Crystal record: Sr6SiSn2 (P-62m)

The starting structure is a calculated one from the Alexandria database (agm003501080).

Our DFT code relaxed the cell in r2SCAN, with our DFT code's soft PAW datasets, plane waves to 500 eV, Gaussian smearing of 0.02 eV. That geometry also served for the hybrid HISS (our DFT code). A copy was also relaxed with PBEsol (our DFT code) and the machine-learned potential PET-MAD-S 1.6.

Computing times, on virtual CPUs of a shared AMD EPYC server
Method | k-points | One run
r2SCAN (our DFT code) | 3×3×5 | 40 s on 1 CPU
r2SCAN (VASP) | 3×3×5 | not given
PBEsol (our DFT code) | 3×3×5 | 25 s on 1 CPU
SCAN+rVV10 (VASP) | 3×3×5 | not given
r2SCAN+D3(BJ)+SOC (our DFT code) | 3×3×5 | 78 s on 2 CPUs
HSE06 (our DFT code) | 2×2×3 | 94 s on 1 CPU
HISS (our DFT code) | 2×2×3 | 68 s on 1 CPU
HSE06 (VASP) | 2×2×3 | not given
PET-MAD-S 1.6 | n/a | under 1 s on 1 CPU
One run is the wall time to compute the 9-atom cell from scratch, at fixed geometry with those k-points, plus any analysis of its bands, orbitals and charges, which differs between methods. Semilocal runs correct the energies, forces and stresses of HSE06 (our DFT code), HISS (our DFT code) and HSE06 (VASP) for a coarse k-mesh, and a single run's time leaves them out.

HISS is a doubly range-separated hybrid on PBE, with exact exchange only at middle range.

The crystal is hexagonal (P-62m). Its primitive cell in extended XYZ format, in Å:
9
Lattice="8.7342 0 0 -4.3671 7.564 0 0 0 5.0099" pbc="T T T"
Si 0 0 2.505
Sr 2.172 0 0
Sr 3.281 5.683 0
Sr -1.086 1.881 0
Sr 5.125 0 2.505
Sr 1.805 3.126 2.505
Sr -2.562 4.438 2.505
Sn 0 5.043 0
Sn 4.367 2.521 0

Property | Method and value
Band gap (eV) | r2SCAN gives 0.00, HISS gives 0.15, PBEsol gives 0.00
Formation energy (eV/atom) | r2SCAN gives −0.622, PBEsol gives −0.539, PET-MAD-S 1.6 gives −0.638
Volume per atom (Å³) | r2SCAN gives 36.78, PBEsol gives 35.38, PET-MAD-S 1.6 gives 36.64
Bulk modulus (GPa) | PBEsol gives 30, PET-MAD-S 1.6 gives 30
Shear modulus (GPa) | PBEsol gives 18, PET-MAD-S 1.6 gives 17
Debye temperature from elasticity (K) | PBEsol gives 213, PET-MAD-S 1.6 gives 205
Highest TO phonon at Γ (cm⁻¹) | PBEsol gives 202, PET-MAD-S 1.6 gives 199

It has no band gap in r2SCAN.

At 0 K, PBEsol finds no imaginary vibration at the zone centre.